Relaxed structures: Rb2Co2NiS4

Films of Rb2Co2NiS4 with (110) faces were cut to different thicknesses. Each has the bulk's composition, and bare surfaces. Indices refer to the conventional cell of the ordered crystal (Fmmm). The in-plane lattice was held at the bulk's, and all atoms relaxed.

The (110) surface of Rb2Co2NiS4 (Fmmm), 4.9 Å film, spin-polarized, relaxed in r2SCAN:
18
Lattice="5.7268 0 0 0 14.0261 0 0 0 17.0708" pbc="T T F"
Co 1.908 0 5.969
Rb 5.055 3.933 6.88
Rb 5.055 10.093 6.88
S 2.177 1.588 7.34
S 2.177 12.438 7.34
Co 0.672 0 8.118
S 2.189 5.551 8.134
S 2.189 8.475 8.134
Ni 3.566 0 8.157
S 5.002 1.462 8.937
Ni 3.624 7.013 8.914
S 5.002 12.564 8.937
Co 0.791 7.013 8.953
S 5.013 5.425 9.73
S 5.013 8.601 9.73
Rb 2.135 3.08 10.19
Rb 2.135 10.946 10.19
Co 5.282 7.013 11.102

The (110) surface of Rb2Co2NiS4 (Fmmm), 4.9 Å film, spin-polarized, relaxed in PBEsol:
18
Lattice="5.6607 0 0 0 13.9003 0 0 0 17.0708" pbc="T T F"
Co 1.916 0 6.05
Rb 4.987 3.886 6.895
Rb 4.987 10.015 6.895
S 2.134 1.56 7.384
S 2.134 12.34 7.384
Co 0.652 0 8.116
Ni 3.528 0 8.144
S 2.163 5.507 8.104
S 2.163 8.393 8.104
Ni 3.579 6.95 8.927
S 4.944 1.443 8.967
Co 0.794 6.95 8.955
S 4.944 12.457 8.967
S 4.973 5.39 9.687
S 4.973 8.51 9.687
Rb 2.12 3.065 10.176
Rb 2.12 10.836 10.176
Co 5.191 6.95 11.02

The (110) surface of Rb2Co2NiS4 (Fmmm), 4.9 Å film, spin-polarized, relaxed in r2SCAN+rVV10:
18
Lattice="5.7003 0 0 0 13.6649 0 0 0 17.0708" pbc="T T F"
Co 1.873 0 5.964
Rb 5.039 3.849 6.85
Rb 5.039 9.816 6.85
S 2.155 1.589 7.328
S 2.155 12.076 7.328
Co 0.657 0 8.116
S 2.193 5.379 8.122
S 2.193 8.286 8.122
Ni 3.534 0 8.153
S 4.964 1.453 8.949
Ni 3.623 6.832 8.918
S 4.964 12.212 8.949
Co 0.8 6.832 8.955
S 5.002 5.244 9.742
S 5.002 8.421 9.742
Rb 2.118 2.984 10.221
Rb 2.118 10.681 10.221
Co 5.284 6.832 11.107

The (110) surface of Rb2Co2NiS4 (Fmmm), 7.3 Å film, spin-polarized, relaxed in r2SCAN:
27
Lattice="5.7268 0 0 0 14.0261 0 0 0 19.5159" pbc="T T F"
S 2.907 5.499 6.522
S 2.907 8.527 6.522
Rb 4.545 2.749 7.091
Rb 4.545 11.278 7.091
Co 1.514 7.013 7.246
Ni 4.306 7.013 7.303
Co 1.492 0 7.581
S 0.035 5.571 8.102
S 0.035 8.455 8.102
S 1.484 1.585 8.968
S 1.484 12.441 8.968
Co 0.021 0 9.758
Ni 2.885 0 9.758
Rb 2.885 4.801 9.758
Co 0.021 7.013 9.758
Rb 2.885 9.225 9.758
S 4.285 1.585 10.548
S 4.285 12.441 10.548
S 0.007 5.571 11.414
S 0.007 8.455 11.414
Co 4.277 0 11.935
Ni 1.463 7.013 12.213
Co 4.255 7.013 12.27
Rb 1.224 2.749 12.425
Rb 1.224 11.278 12.425
S 2.862 5.499 12.994
S 2.862 8.527 12.994

The (110) surface of Rb2Co2NiS4 (Fmmm), 7.3 Å film, spin-polarized, relaxed in PBEsol:
27
Lattice="5.6607 0 0 0 13.9003 0 0 0 19.5159" pbc="T T F"
S 2.852 5.481 6.59
S 2.852 8.419 6.59
Rb 4.406 2.582 7.178
Rb 4.406 11.318 7.178
Co 1.472 6.95 7.366
Ni 4.248 6.95 7.368
Co 1.452 0 7.666
S 0.025 5.496 8.128
S 0.025 8.404 8.128
S 1.439 1.567 8.989
S 1.439 12.334 8.989
Co 0.021 0 9.758
Ni 2.851 0 9.758
Rb 2.851 4.75 9.758
Co 0.021 6.95 9.758
Rb 2.851 9.15 9.758
S 4.264 1.567 10.527
S 4.264 12.334 10.527
S 0.016 5.496 11.388
S 0.016 8.404 11.388
Co 4.251 0 11.85
Ni 1.454 6.95 12.148
Co 4.231 6.95 12.15
Rb 1.296 2.582 12.338
Rb 1.296 11.318 12.338
S 2.851 5.481 12.926
S 2.851 8.419 12.926

The (110) surface of Rb2Co2NiS4 (Fmmm), 7.3 Å film, spin-polarized, relaxed in r2SCAN+rVV10:
27
Lattice="5.7003 0 0 0 13.6649 0 0 0 19.5159" pbc="T T F"
S 2.882 5.321 6.537
S 2.882 8.344 6.537
Rb 4.471 2.545 7.098
Rb 4.471 11.12 7.098
Co 1.489 6.832 7.255
Ni 4.276 6.832 7.312
Co 1.479 0 7.557
S 0.019 5.382 8.108
S 0.019 8.283 8.108
S 1.469 1.569 8.98
S 1.469 12.096 8.98
Co 0.021 0 9.758
Ni 2.871 0 9.758
Rb 2.871 4.63 9.758
Co 0.021 6.832 9.758
Rb 2.871 9.035 9.758
S 4.273 1.569 10.536
S 4.273 12.096 10.536
S 0.023 5.382 11.408
S 0.023 8.283 11.408
Co 4.264 0 11.959
Ni 1.466 6.832 12.203
Co 4.253 6.832 12.26
Rb 1.272 2.545 12.418
Rb 1.272 11.12 12.418
S 2.861 5.321 12.979
S 2.861 8.344 12.979

The (110) surface of Rb2Co2NiS4 (Fmmm), 9.8 Å film, spin-polarized, relaxed in r2SCAN:
36
Lattice="5.7268 0 0 0 14.0261 0 0 0 21.961" pbc="T T F"
S 2.851 5.507 6.82
S 2.851 8.519 6.82
Rb 4.62 2.796 7.041
Rb 4.62 11.23 7.041
Co 1.609 0 7.191
Co 1.466 7.013 7.559
Ni 4.252 7.013 7.61
S 5.703 5.575 8.433
S 5.703 8.451 8.433
S 1.619 1.591 8.587
S 1.619 12.435 8.587
Co 0.153 0 9.376
Ni 3.014 0 9.374
Rb 2.855 4.749 9.972
Rb 2.855 9.277 9.972
Co 5.68 7.013 10.1
S 4.441 1.451 10.198
S 4.441 12.575 10.198
S 5.634 5.562 11.763
S 5.634 8.464 11.763
Co 4.394 0 11.861
Rb 1.492 2.264 11.989
Rb 1.492 11.762 11.989
Ni 1.334 7.013 12.587
Co 4.195 7.013 12.585
S 2.729 5.422 13.374
S 2.729 8.604 13.374
S 4.372 1.438 13.528
S 4.372 12.588 13.528
Ni 0.096 0 14.351
Co 2.881 0 14.402
Co 2.739 7.013 14.77
Rb 5.454 4.217 14.92
Rb 5.454 9.809 14.92
S 1.496 1.506 15.141
S 1.496 12.52 15.141

The (110) surface of Rb2Co2NiS4 (Fmmm), 9.8 Å film, spin-polarized, relaxed in PBEsol:
36
Lattice="5.6607 0 0 0 13.9003 0 0 0 21.961" pbc="T T F"
S 2.82 5.485 6.911
S 2.82 8.415 6.911
Rb 4.488 2.733 7.105
Rb 4.488 11.167 7.105
Co 1.512 0 7.277
Co 1.435 6.95 7.702
Ni 4.221 6.95 7.707
S 0.001 5.5 8.481
S 0.001 8.401 8.481
S 1.539 1.55 8.64
S 1.539 12.35 8.64
Co 0.104 0 9.404
Ni 2.949 0 9.396
Rb 2.845 4.749 10.018
Rb 2.845 9.152 10.018
Co 5.637 6.95 10.117
S 4.361 1.447 10.212
S 4.361 12.453 10.212
S 5.597 5.503 11.749
S 5.597 8.398 11.749
Co 4.321 0 11.844
Rb 1.452 2.202 11.943
Rb 1.452 11.699 11.943
Ni 1.348 6.95 12.565
Co 4.194 6.95 12.557
S 2.759 5.4 13.321
S 2.759 8.501 13.321
S 4.296 1.451 13.48
S 4.296 12.45 13.48
Ni 0.077 0 14.254
Co 2.863 0 14.259
Co 2.786 6.95 14.683
Rb 5.471 4.217 14.856
Rb 5.471 9.683 14.856
S 1.478 1.465 15.05
S 1.478 12.436 15.05

The (110) surface of Rb2Co2NiS4 (Fmmm), 9.8 Å film, spin-polarized, relaxed in r2SCAN+rVV10:
36
Lattice="5.7003 0 0 0 13.6649 0 0 0 21.961" pbc="T T F"
S 2.809 5.328 6.804
S 2.809 8.337 6.804
Rb 4.595 2.665 7.019
Rb 4.595 11 7.019
Co 1.629 0 7.217
Co 1.431 6.832 7.549
Ni 4.206 6.832 7.6
S 5.653 5.395 8.425
S 5.653 8.27 8.425
S 1.622 1.586 8.616
S 1.622 12.079 8.616
Co 0.169 0 9.403
Ni 3.014 0 9.404
Rb 2.824 4.613 9.955
Rb 2.824 9.052 9.955
Co 5.633 6.832 10.085
S 4.438 1.453 10.221
S 4.438 12.212 10.221
S 5.59 5.38 11.74
S 5.59 8.285 11.74
Co 4.395 0 11.876
Rb 1.504 2.22 12.006
Rb 1.504 11.445 12.006
Ni 1.314 6.832 12.557
Co 4.158 6.832 12.558
S 2.705 5.246 13.345
S 2.705 8.419 13.345
S 4.375 1.438 13.536
S 4.375 12.227 13.536
Ni 0.122 0 14.361
Co 2.896 0 14.412
Co 2.699 6.832 14.744
Rb 5.433 4.168 14.942
Rb 5.433 9.497 14.942
S 1.519 1.504 15.157
S 1.519 12.161 15.157
